Relaxed structures: In3GaSe4

The amount of Pb in In3GaSe4 was varied, by putting it in place of one In atom (site 1 of 3) in cells of 32 and 16 atoms. In each cell the atoms and the lattice relaxed.

Pb substituting for In (site 1 of 3) in In3GaSe4 (P3m1), 8.33% Pb, spin-polarized, relaxed in PBE+D3(BJ) (VASP):
{"group": "P3m1", "cell": {"a": 7.969, "c": 16.685}, "sites": [["Ga", "1c", "2/3", "1/3", 0.3328], ["Ga", "3d", 0.1667, 0.3335, 0.3332], ["In", "1a", 0, 0, 0.8502], ["In", "1c", "2/3", "1/3", 0.1754], ["In", "3d", 0.0006, 0.5003, 0.8316], ["In", "3d", 0.0018, 0.5009, 0.6638], ["In", "3d", 0.1669, 0.3338, 0.1755], ["Pb", "1a", 0, 0, 0.6656], ["Se", "1a", 0, 0, 0.0967], ["Se", "1a", 0, 0, 0.3981], ["Se", "1c", "2/3", "1/3", 0.586], ["Se", "1c", "2/3", "1/3", 0.9098], ["Se", "3d", 0.1728, 0.3456, 0.5806], ["Se", "3d", 0.1738, 0.3475, 0.9159], ["Se", "3d", 0.5, 0.0001, 0.0964], ["Se", "3d", 0.5002, 0.0004, 0.3982]]}

Pb substituting for In (site 1 of 3) in In3GaSe4 (P3m1), 16.7% Pb, relaxed in PBE+D3(BJ) (VASP):
16
Lattice="3.4337 0.0155 1.9785 -3.4337 -0.0155 1.9785 -0.15 -32.9231 0" pbc="T T T"
Se 3.011 -31.513 1.991
In 0.718 -30.198 1.991
In 0.715 -27.409 1.991
Se 2.996 -26.07 1.991
Se 0.727 -23.033 1.991
Ga 3.011 -21.921 1.991
In 2.995 -19.292 1.991
Se 0.702 -17.979 1.991
Se 2.941 -14.995 1.991
In 0.651 -13.624 1.991
Pb 3.244 -10.998 1.991
Se -1.362 -9.389 1.991
Se 0.876 -6.663 1.991
Ga 3.158 -5.562 1.991
In 3.141 -2.933 1.991
Se 0.849 -1.615 1.991
